Crystal record: BaSnSTe (Pmm2)

This crystal was built from BaCrSTe (Pmm2; itself made from BaNiS2 by substitution) by replacing Cr by Sn.

GPAW relaxed the cell in PBEsol, with GPAW's PBE PAW data sets, plane waves to 600 eV, Gaussian smearing of 0.1 eV. A copy was also relaxed with the machine-learned potential PET-OMat-S.

Computing times, on virtual CPUs of a shared server
Method | k-points | One run
PBEsol (GPAW) | 8×9×4 | 2.3 min on 8 CPUs
r2SCAN (VASP) | 8×9×4 | not given
PET-OMat-S | n/a | under 1 s on 1 CPU
One run is the wall time to compute the 8-atom cell from scratch, at fixed geometry with those k-points, plus any analysis of its bands, orbitals and charges, which differs between methods.

A machine-learned potential finds that this structure, once disturbed, distorts and gains at least 81 meV per atom. The formation energy's elemental references include the S8 molecule.

The crystal is orthorhombic (Pmm2). Its primitive cell in POSCAR format:
BaSnSTe
1.0
5.7189 0 0
0 4.3129 0
0 0 10.7732
S Sn Te Ba
2 2 2 2
Direct
0.5 0.5 0.6072
0 0.5 0.8552
0.5 0 0.4275
0 0.5 0.6134
0 0 0.3936
0.5 0 0.1391
0 0.5 0.1383
0.5 0 0.8257

At 0 K, PET-OMat-S finds it unstable, with imaginary vibration at the zone centre (down to 66i cm⁻¹).

Method | Formation energy (eV/atom) | Volume per atom (Å³)
PBEsol | −0.982 | 33.22
PET-OMat-S | −0.981 | 35.72

It has no band gap in PBEsol.